Relaxed structures: Sr2RuO4

In Sr2RuO4, one Sr atom in 10 was replaced by Na or Sc. All runs used one cell of 35 atoms, in which the atoms and the lattice relaxed.

Na substituting for Sr in Sr2RuO4 (I4/mmm), 1 in 10, relaxed in r2SCAN:
{"group": "I4", "cell": {"a": 8.567, "c": 12.794}, "sites": [["Na", "2a", 0, 0, 0.0507], ["O", "2a", 0, 0, 0.239], ["O", "2a", 0, 0, 0.5618], ["O", "4b", 0, 0.5, 0.3969], ["O", "8c", 0.0999, 0.7994, 0.399], ["O", "8c", 0.1003, 0.7992, 0.902], ["O", "8c", 0.1005, 0.2969, 0.7387], ["O", "8c", 0.1022, 0.3106, 0.0611], ["Ru", "2a", 0, 0, 0.3993], ["Ru", "8c", 0.0994, 0.2987, 0.9014], ["Sr", "2a", 0, 0, 0.7535], ["Sr", "8c", 0.0986, 0.2973, 0.2499], ["Sr", "8c", 0.1026, 0.3004, 0.5483]]}

Na substituting for Sr in Sr2RuO4 (I4/mmm), 1 in 10, relaxed in PBEsol:
{"group": "I4", "cell": {"a": 8.523, "c": 12.694}, "sites": [["Na", "2a", 0, 0, 0.052], ["O", "2a", 0, 0, 0.2389], ["O", "2a", 0, 0, 0.5625], ["O", "4b", 0, 0.5, 0.3959], ["O", "8c", 0.0992, 0.7992, 0.3991], ["O", "8c", 0.1006, 0.7988, 0.9019], ["O", "8c", 0.101, 0.2964, 0.7382], ["O", "8c", 0.102, 0.3114, 0.0616], ["Ru", "2a", 0, 0, 0.3995], ["Ru", "8c", 0.0995, 0.2989, 0.9013], ["Sr", "2a", 0, 0, 0.7533], ["Sr", "8c", 0.0988, 0.2973, 0.2498], ["Sr", "8c", 0.1023, 0.3004, 0.5486]]}

Na substituting for Sr in Sr2RuO4 (I4/mmm), 1 in 10, relaxed in r2SCAN+rVV10:
{"group": "I4", "cell": {"a": 8.541, "c": 12.748}, "sites": [["Na", "2a", 0, 0, 0.0508], ["O", "2a", 0, 0, 0.2384], ["O", "2a", 0, 0, 0.5621], ["O", "4b", 0, 0.5, 0.3967], ["O", "8c", 0.0999, 0.7994, 0.3991], ["O", "8c", 0.1003, 0.7993, 0.902], ["O", "8c", 0.1005, 0.2968, 0.7385], ["O", "8c", 0.102, 0.3104, 0.0614], ["Ru", "2a", 0, 0, 0.3992], ["Ru", "8c", 0.0994, 0.2988, 0.9014], ["Sr", "2a", 0, 0, 0.7534], ["Sr", "8c", 0.0985, 0.2973, 0.2499], ["Sr", "8c", 0.1027, 0.3003, 0.5484]]}

Na substituting for Sr in Sr2RuO4 (I4/mmm), 1 in 10, relaxed in HSE06:
{"group": "I4", "cell": {"a": 8.502, "c": 12.832}, "sites": [["Na", "2a", 0, 0, 0.0527], ["O", "2a", 0, 0, 0.2399], ["O", "2a", 0, 0, 0.5616], ["O", "4b", 0, 0.5, 0.3969], ["O", "8c", 0.0994, 0.7992, 0.9019], ["O", "8c", 0.1009, 0.7997, 0.3992], ["O", "8c", 0.1011, 0.297, 0.7395], ["O", "8c", 0.1023, 0.3101, 0.0602], ["Ru", "2a", 0, 0, 0.3997], ["Ru", "8c", 0.0999, 0.2984, 0.9013], ["Sr", "2a", 0, 0, 0.7521], ["Sr", "8c", 0.098, 0.2972, 0.2489], ["Sr", "8c", 0.1026, 0.3008, 0.5491]]}

Sc substituting for Sr in Sr2RuO4 (I4/mmm), 1 in 10, relaxed in r2SCAN:
{"group": "I4", "cell": {"a": 8.633, "c": 12.661}, "sites": [["O", "2a", 0, 0, 0.2297], ["O", "2a", 0, 0, 0.5647], ["O", "4b", 0, 0.5, 0.4192], ["O", "8c", 0.0821, 0.2438, 0.0617], ["O", "8c", 0.0986, 0.7972, 0.4071], ["O", "8c", 0.1002, 0.3191, 0.735], ["O", "8c", 0.1008, 0.799, 0.8814], ["Ru", "2a", 0, 0, 0.408], ["Ru", "8c", 0.0972, 0.2961, 0.8977], ["Sc", "2a", 0, 0, 0.0736], ["Sr", "2a", 0, 0, 0.7516], ["Sr", "8c", 0.0943, 0.2982, 0.2552], ["Sr", "8c", 0.122, 0.3041, 0.5454]]}

Sc substituting for Sr in Sr2RuO4 (I4/mmm), 1 in 10, relaxed in PBEsol:
{"group": "I4", "cell": {"a": 8.59, "c": 12.551}, "sites": [["O", "2a", 0, 0, 0.2309], ["O", "2a", 0, 0, 0.5649], ["O", "4b", 0, 0.5, 0.4229], ["O", "8c", 0.0818, 0.2427, 0.0617], ["O", "8c", 0.0973, 0.7968, 0.407], ["O", "8c", 0.1, 0.321, 0.7347], ["O", "8c", 0.1011, 0.7984, 0.8796], ["Ru", "2a", 0, 0, 0.4074], ["Ru", "8c", 0.0971, 0.2964, 0.8978], ["Sc", "2a", 0, 0, 0.0741], ["Sr", "2a", 0, 0, 0.7515], ["Sr", "8c", 0.0939, 0.2986, 0.255], ["Sr", "8c", 0.1235, 0.3037, 0.5455]]}

Sc substituting for Sr in Sr2RuO4 (I4/mmm), 1 in 10, relaxed in r2SCAN+rVV10:
{"group": "I4", "cell": {"a": 8.605, "c": 12.613}, "sites": [["O", "2a", 0, 0, 0.2294], ["O", "2a", 0, 0, 0.5646], ["O", "4b", 0, 0.5, 0.4185], ["O", "8c", 0.0825, 0.245, 0.0622], ["O", "8c", 0.098, 0.7969, 0.4067], ["O", "8c", 0.0998, 0.3183, 0.7348], ["O", "8c", 0.1007, 0.7995, 0.8825], ["Ru", "2a", 0, 0, 0.4072], ["Ru", "8c", 0.0972, 0.2962, 0.8979], ["Sc", "2a", 0, 0, 0.0726], ["Sr", "2a", 0, 0, 0.7516], ["Sr", "8c", 0.0948, 0.2984, 0.2551], ["Sr", "8c", 0.1207, 0.3035, 0.5453]]}

Sc substituting for Sr in Sr2RuO4 (I4/mmm), 1 in 10, relaxed in HSE06:
{"group": "I4", "cell": {"a": 8.569, "c": 12.739}, "sites": [["O", "2a", 0, 0, 0.2328], ["O", "2a", 0, 0, 0.5625], ["O", "4b", 0, 0.5, 0.4297], ["O", "8c", 0.0811, 0.2401, 0.0607], ["O", "8c", 0.099, 0.7967, 0.876], ["O", "8c", 0.1003, 0.7975, 0.4074], ["O", "8c", 0.1004, 0.3201, 0.7351], ["Ru", "2a", 0, 0, 0.4087], ["Ru", "8c", 0.0986, 0.2958, 0.8977], ["Sc", "2a", 0, 0, 0.0762], ["Sr", "2a", 0, 0, 0.7486], ["Sr", "8c", 0.093, 0.2997, 0.2539], ["Sr", "8c", 0.1253, 0.3057, 0.5471]]}
